Computed properties of Sn2Ge3S2Te3 (Cm)

The starting structure is that of GeTe (R3m), with 2/5 of the Te replaced by S and 2/5 of the Ge replaced by Sn in one ordered arrangement.

How was it computed?
Structure relaxed by PBEsol in the program GPAW. Also run on that structure: the hybrid HSE06@PBE (GPAW) and GLLB-SC (GPAW). Relaxed separately: the machine-learned potential PET-MAD-S 1.6.

Computing times, on virtual CPUs of a shared Intel Xeon server
Method | k-points | One run
PBEsol (GPAW) | 8×8×2 | 3 min on 4 CPUs
GLLB-SC (GPAW) | 8×8×2 | 3.6 min on 2 CPUs
HSE06@PBE (GPAW) | 4×4×1 | 1.8 min on 2 CPUs
PET-MAD-S 1.6 | n/a | under 1 s on 1 CPU
One run is the wall time to compute the 10-atom cell from scratch, at fixed geometry with those k-points, plus any analysis of its bands, orbitals and charges, which differs between methods.

Spin-orbit coupling is left out of the properties listed below, though the crystal holds Te. The formation energy's elemental references include the S8 molecule.

Where are the atoms?
The crystal is monoclinic (Cm). Its primitive cell in POSCAR format:
Sn2Ge3S2Te3
1.0
3.6263 -2.0628 -0.0526
3.6263 2.0628 -0.0526
-1.9108 0 16.8139
S Ge Sn Te
2 3 2 3
Direct
0.3345 0.3345 0.9022
0.7333 0.7333 0.0939
0.5923 0.5923 0.8126
0.1973 0.1973 0.6071
0.803 0.803 0.4024
0.0035 0.0035 0.9908
0.4048 0.4048 0.1828
0.9248 0.9248 0.7144
0.5256 0.5256 0.5094
0.1279 0.1279 0.3054

What does the calculation predict?
Band gap (eV): PBEsol gives 0.21, HSE06@PBE gives 0.41, GLLB-SC gives 0.47
Formation energy (eV/atom): PBEsol gives −0.238, PET-MAD-S 1.6 gives −0.186
Volume per atom (Å³): PBEsol gives 25.11, PET-MAD-S 1.6 gives 27.28
Bulk modulus (GPa): PET-MAD-S 1.6 gives 29

The PBEsol gap is so narrow that the bands may be crossed or inverted.

What is known of its stability?
At 0 K, PET-MAD-S 1.6 finds no imaginary vibration in a supercell of 40 atoms.